Relaxed structures: MgCdHgTe3

In MgCdHgTe3, one Hg atom in 6 was replaced by Al or Cu. All runs used one cell of 36 atoms, in which the atoms and the lattice relaxed.

Al substituting for Hg in MgCdHgTe3 (Cm), 1 in 6, relaxed in r2SCAN:
36
Lattice="-4.8523 -7.0251 -5.86 4.8523 -7.0251 5.86 -5.5184 0 11.6975" pbc="T T T"
Mg -4.135 -9.368 -1.91
Mg -4.135 -4.682 -1.91
Te -4.741 -7.025 -0.38
Cd -0.009 -9.422 0.025
Cd -0.009 -4.628 0.025
Cd -7.627 -7.025 0.059
Te -0.641 -11.74 1.516
Te -0.832 -7.025 1.484
Te -0.641 -2.311 1.516
Hg -3.483 -11.692 2.006
Al -3.462 -7.025 1.963
Hg -3.483 -2.358 2.006
Te -4.145 -9.189 3.322
Te -4.145 -4.861 3.322
Mg 0.648 -7.025 3.916
Te 0.048 -9.367 5.29
Te -7.605 -7.025 5.258
Te 0.048 -4.683 5.29
Cd -2.72 -9.307 5.831
Cd -2.72 -4.743 5.831
Cd 4.829 -7.025 5.851
Te -3.426 -11.657 7.278
Te -3.411 -7.025 7.347
Te -3.426 -2.393 7.278
Hg -6.237 -7.025 7.775
Te -6.924 -9.358 9.265
Te 0.708 -7.025 9.303
Te -6.924 -4.693 9.265
Mg -2.087 -11.726 9.726
Mg -2.087 -2.324 9.726
Mg -2.047 -7.025 9.792
Te -2.736 -9.381 11.142
Te -2.736 -4.669 11.142
Hg -1.389 -9.373 13.668
Hg -1.389 -4.677 13.668
Te -2.121 -7.025 15.093

Al substituting for Hg in MgCdHgTe3 (Cm), 1 in 6, relaxed in PBEsol:
36
Lattice="-4.8074 -6.9647 -5.813 4.8074 -6.9647 5.813 -5.4835 0 11.6173" pbc="T T T"
Mg -4.101 -9.285 -1.891
Mg -4.101 -4.644 -1.891
Te -4.718 -6.965 -0.368
Cd -0.019 -9.332 0.024
Cd -0.019 -4.597 0.024
Cd -7.561 -6.965 0.069
Te -0.643 -11.637 1.49
Te -0.815 -6.965 1.46
Te -0.643 -2.292 1.49
Hg -3.44 -11.61 1.974
Al -3.435 -6.965 1.966
Hg -3.44 -2.32 1.974
Te -4.102 -9.151 3.3
Te -4.102 -4.779 3.3
Mg 0.647 -6.965 3.887
Te -7.544 -6.965 5.245
Te 0.03 -9.286 5.27
Te 0.03 -4.644 5.27
Cd -2.718 -9.231 5.79
Cd 4.792 -6.965 5.803
Cd -2.718 -4.698 5.79
Te -3.411 -11.558 7.222
Te -3.411 -2.372 7.222
Te -3.397 -6.965 7.284
Hg -6.188 -6.965 7.732
Te -6.866 -9.28 9.195
Te 0.707 -6.965 9.234
Te -6.866 -4.65 9.195
Mg -2.077 -11.618 9.663
Mg -2.04 -6.965 9.722
Mg -2.077 -2.312 9.663
Te -2.738 -9.296 11.082
Te -2.738 -4.634 11.082
Hg -1.384 -9.289 13.568
Hg -1.384 -4.64 13.568
Te -2.098 -6.965 14.986

Cu substituting for Hg in MgCdHgTe3 (Cm), 1 in 6, relaxed in r2SCAN:
36
Lattice="-4.8388 -6.8794 -5.8712 4.8388 -6.8794 5.8712 -5.5382 0 11.7491" pbc="T T T"
Mg -4.166 -9.124 -1.893
Mg -4.166 -4.635 -1.893
Te -4.706 -6.879 -0.341
Cd -7.506 -6.879 -0.02
Cd -0.018 -9.122 0.055
Cd -0.018 -4.637 0.055
Te -0.674 -11.466 1.523
Te -0.879 -6.879 1.541
Te -0.674 -2.293 1.523
Cu -3.451 -6.879 1.947
Hg -3.487 -11.375 1.999
Hg -3.487 -2.384 1.999
Te -4.148 -8.971 3.327
Te -4.148 -4.788 3.327
Mg -6.886 -9.165 3.901
Mg 0.632 -6.879 3.887
Mg -6.886 -4.594 3.901
Te 0.014 -9.175 5.347
Te -7.611 -6.879 5.336
Te 0.014 -4.584 5.347
Cd -2.788 -9.154 5.794
Cd -2.788 -4.605 5.794
Cd 4.816 -6.879 5.869
Te -3.426 -11.454 7.331
Te -3.426 -2.305 7.331
Te -3.427 -6.879 7.367
Hg -6.211 -11.46 7.817
Hg -6.224 -6.879 7.828
Hg -6.211 -2.299 7.817
Te -6.951 -9.175 9.331
Te 0.688 -6.879 9.306
Te -6.951 -4.584 9.331
Mg -2.063 -6.879 9.811
Te -2.769 -9.183 11.212
Te -2.769 -4.576 11.212
Te -2.14 -6.879 15.17

Cu substituting for Hg in MgCdHgTe3 (Cm), 1 in 6, relaxed in PBEsol:
36
Lattice="-4.8016 -6.828 -5.8223 4.8016 -6.828 5.8223 -5.4827 0 11.6406" pbc="T T T"
Mg -4.139 -9.051 -1.88
Mg -4.139 -4.605 -1.88
Te -4.669 -6.828 -0.313
Cd -7.446 -6.828 -0.022
Cd -0.025 -9.053 0.054
Cd -0.025 -4.603 0.054
Te -0.676 -11.38 1.495
Te -0.886 -6.828 1.514
Te -0.676 -2.276 1.495
Cu -3.418 -6.828 1.928
Hg -3.458 -11.295 1.983
Hg -3.458 -2.361 1.983
Te -4.088 -8.899 3.286
Te -4.088 -4.757 3.286
Mg 0.629 -6.828 3.843
Mg -6.814 -9.1 3.859
Mg -6.814 -4.556 3.859
Te 0.013 -9.105 5.313
Te -7.544 -6.828 5.295
Te 0.013 -4.551 5.313
Cd -2.762 -9.086 5.736
Cd -2.762 -4.57 5.736
Cd 4.781 -6.828 5.821
Te -3.395 -11.367 7.253
Te -3.397 -6.828 7.286
Te -3.395 -2.289 7.253
Hg -6.153 -11.373 7.747
Hg -6.153 -2.283 7.747
Hg -6.163 -6.828 7.754
Te -6.876 -9.105 9.24
Te 0.702 -6.828 9.225
Te -6.876 -4.551 9.24
Mg -2.039 -6.828 9.723
Te -2.747 -9.114 11.127
Te -2.747 -4.542 11.127
Te -2.094 -6.828 15.032
